Relaxed structures: In2GaAlO6

In In2GaAlO6, one In atom in 8 was replaced by Ge or Pb. All runs used one cell of 40 atoms, in which the atoms and the lattice relaxed.

Ge substituting for In in In2GaAlO6 (P-6m2), 1 in 8, relaxed in PBEsol:
{"group": "P3m1", "cell": {"a": 6.551, "c": 11.991}, "sites": [["Al", "1c", "2/3", "1/3", 0.004], ["Al", "3d", 0.1645, 0.3289, 0.0012], ["Ga", "1b", "1/3", "2/3", 0.4981], ["Ga", "3d", 0.3303, 0.1652, 0.4999], ["Ge", "1a", 0, 0, 0.2451], ["In", "1a", 0, 0, 0.7541], ["In", "3d", 0.5, 0.0001, 0.755], ["In", "3d", 0.5, 0.0001, 0.2466], ["O", "1a", 0, 0, 0.5088], ["O", "1a", 0, 0, 0.9932], ["O", "1b", "1/3", "2/3", 0.3281], ["O", "1b", "1/3", "2/3", 0.661], ["O", "1c", "2/3", "1/3", 0.1619], ["O", "1c", "2/3", "1/3", 0.8495], ["O", "3d", 0.0039, 0.5019, 0.0089], ["O", "3d", 0.1491, 0.2982, 0.1597], ["O", "3d", 0.1686, 0.3372, 0.8452], ["O", "3d", 0.2964, 0.1482, 0.3294], ["O", "3d", 0.3379, 0.1689, 0.6649], ["O", "3d", 0.5017, 0.0034, 0.4879]]}

Pb substituting for In in In2GaAlO6 (P-6m2), 1 in 8, spin-polarized, relaxed in PBEsol:
{"group": "P3m1", "cell": {"a": 6.617, "c": 12.035}, "sites": [["Al", "1c", "2/3", "1/3", 0.9977], ["Al", "3d", 0.1678, 0.3355, 0.9976], ["Ga", "1b", "1/3", "2/3", 0.5016], ["Ga", "3d", 0.3352, 0.1676, 0.5028], ["In", "1a", 0, 0, 0.7543], ["In", "3d", 0.0002, 0.5001, 0.754], ["In", "3d", 0.5, 0.0001, 0.2459], ["O", "1a", 0, 0, 0.0025], ["O", "1a", 0, 0, 0.4958], ["O", "1b", "1/3", "2/3", 0.337], ["O", "1b", "1/3", "2/3", 0.6671], ["O", "1c", "2/3", "1/3", 0.1544], ["O", "1c", "2/3", "1/3", 0.841], ["O", "3d", 0.0017, 0.5008, 0.5039], ["O", "3d", 0.1658, 0.3317, 0.8427], ["O", "3d", 0.1755, 0.3511, 0.1533], ["O", "3d", 0.3314, 0.1657, 0.6655], ["O", "3d", 0.351, 0.1755, 0.3387], ["O", "3d", 0.501, 0.0019, 0.9962], ["Pb", "1a", 0, 0, 0.2469]]}
